Tetragonal RbAgBr2 from first principles

RbAgBr2 was built from CsAgBr2 (P4/nmm) by replacing Cs by Rb.

Method
Our DFT code relaxed the cell in r2SCAN, with our DFT code's soft PAW datasets, plane waves to 500 eV, Gaussian smearing of 0.02 eV. That geometry also served for the hybrid HSE06 (our DFT code). A copy was also relaxed with PBEsol (our DFT code).

Computing times, on virtual CPUs of a shared AMD EPYC server
Method | k-points | One run
r2SCAN (our DFT code) | 5×5×3 | 33 s on 1 CPU
PBEsol (our DFT code) | 5×5×3 | 19 s on 1 CPU
r2SCAN+D3(BJ)-ATM (our DFT code) | 5×5×3 | 16 s on 1 CPU
mBEEF (VASP) | 5×5×3 | not given
HSE06 (our DFT code) | 3×3×2 | 50 s on 1 CPU
DD-r2SCANH (our DFT code) | 3×3×2 | 91 s on 1 CPU
One run is the wall time to compute the 8-atom cell from scratch, at fixed geometry with those k-points, plus any analysis of its bands, orbitals and charges, which differs between methods. One run of DD-r2SCANH (our DFT code) leaves out the run for its permittivity.

A machine-learned potential finds that this structure, once disturbed, distorts and gains at least 9 meV per atom. The formation energy's elemental references include the Br2 molecule.

Structure
The crystal is tetragonal (P4/nmm). Its primitive cell in JSON:
{"lattice_angstrom": [[5.2336, 0.0, 0.0], [0.0, 5.2336, 0.0], [0.0, 0.0, 10.0108]], "species": ["Br", "Br", "Br", "Br", "Ag", "Ag", "Rb", "Rb"], "fractional": [[0.0, 0.0, 0.0], [0.5, 0.5, 0.0], [0.5, 0.0, 0.6354], [0.0, 0.5, 0.3646], [0.5, 0.0, 0.8971], [0.0, 0.5, 0.1029], [0.5, 0.0, 0.2936], [0.0, 0.5, 0.7064]]}

Properties
Property | r2SCAN | HSE06 | PBEsol
Band gap (eV) | 2.27 | 2.92 | 1.56
Formation energy (eV/atom) | −1.301 | n/a | −1.121
Volume per atom (Å³) | 34.27 | n/a | 32.67
Harmonic-mean electron mass (m_e) | 0.302 | n/a | 0.262

In r2SCAN the gap is indirect; the valence edge is mainly Br p and Ag d; the conduction edge is mainly Ag s and Br s. The hybrid DD-r2SCANH in our DFT code disagrees on the band gap, giving 4.43 eV.

Stability
At 0 K, r2SCAN finds a vibration that is very soft or unstable, though PBEsol+D3(BJ) in the program GPAW finds no imaginary vibration at the zone centre.